Crystal record: NaRhTe2 (R-3m)

This crystal was built from KRhTe2 (R-3m) by replacing K by Na.

Structure relaxed by r2SCAN in the program VASP. Also run on that structure: G0W0@HSE06 (VASP).

Computing times, on virtual CPUs of a shared Intel Xeon server
Method | k-points | One run
r2SCAN (VASP) | 8×8×8 | not given
LAK (VASP) | 8×8×8 | not given
TM (VASP) | 8×8×8 | not given
M06-HF (VASP) | 4×4×4 | not given
HSE06 (VASP) | 4×4×4 | not given
G0W0@HSE06 (VASP) | 3×3×3 | not given
evGW0@PBEsol (VASP) | 3×3×3 | not given
PBEsol+DMFT (w2dynamics) | 10×10×10 | 7.3 min on 8 CPUs
One run is the wall time to compute the 4-atom cell from scratch, at fixed geometry with those k-points, plus any analysis of its bands, orbitals and charges, which differs between methods. DMFT's k-points and times are for primitive cells, which can have fewer atoms, and one run covers its bands and all the iterations of its loop.

The G0W0@HSE06 k-mesh misses a band edge, which was reached by a step of 0.35 eV along the r2SCAN bands. Spin-orbit coupling is left out of the properties listed below, though the crystal holds Te. For the thermal conductivity, force constants were fitted to randomly displaced supercells, with k-meshes of their own, for the phonons' Boltzmann equation with three-phonon, four-phonon and isotope scattering. The crystal is perfect, ordered and at its 0 K volume, and conduction and scattering by electrons are left out. With r2SCAN or PBEsol, half of about 90 measured crystals came within a fifth and nine in ten within a factor of 2, not counting the softest and most anharmonic, for which no value is given. Heat that tunnels between modes is added, by Wigner's formula. Where no program gave Born charges under r2SCAN, PBEsol's were used, which in eleven tests changed a value by up to 4%. A learned potential lacks long-range dipole forces, and is typically 10 to 25% from DFT.

The crystal is trigonal (R-3m). Its primitive cell in extended XYZ format, in Å:
4
Lattice="-4.0381 0 0 2.019 -3.4971 0 2.019 1.1657 7.1713" pbc="T T T"
Na 0 0 0
Rh 2.019 -1.166 3.586
Te 0 0 4.926
Te 0 -2.331 2.246

Band gap (eV): r2SCAN gives 0.48, G0W0@HSE06 gives 1.27
Formation energy (eV/atom): r2SCAN gives −0.675
Volume per atom (Å³): r2SCAN gives 25.32
Mean lattice thermal conductivity at 300 K (W/(m K)): r2SCAN gives 2.56

In r2SCAN the gap is indirect; the valence edge is mainly Te p; the conduction edge is mainly Rh d. The self-consistent evGW0@PBEsol in the program VASP gives a band gap of 1.04 eV. M06-HF typically makes a semiconductor's gap 4.5 eV too wide. The hybrid M06-HF in the program VASP disagrees on the band gap, giving 4.98 eV. The machine-learned potential PET-OMat-S disagrees on the mean lattice thermal conductivity at 300 K, giving 1.78 W/(m K). Dynamical mean-field theory (PBEsol+DMFT in w2dynamics; U = 4.5 eV and J = 0.67 eV on Rh d; a static U of 2 eV on Te p) describes the paramagnet at 600 K. Such results depend on U and J, and a gap is typically 0.6 eV off. The paramagnet is an insulator, whose states are 17% Rh d just below the gap and 37% just above. It has a gap of about 0.4 eV and no large unscreened d moment.

At 0 K, PBEsol in the program VASP finds no imaginary vibration at the zone centre.